Relaxed structures: SrPbTi2O6

In SrPbTi2O6, every Ti atom was replaced by Zr, Sn or Hf. Each began in the structure of SrPbTi2O6, and the atoms and the lattice relaxed within its symmetry.

SrPbHf2O6 (I-42m), held on the lattice of SrPbTi2O6, relaxed in PBEsol (VASP):
{"group": "I-42m", "cell": {"a": 5.518, "c": 7.84}, "sites": [["Hf", "4d", 0, 0.5, 0.25], ["O", "4c", 0, 0.5, 0], ["O", "8i", 0.1897, 0.1897, 0.754], ["Pb", "2b", 0, 0, 0.5], ["Sr", "2a", 0, 0, 0]]}
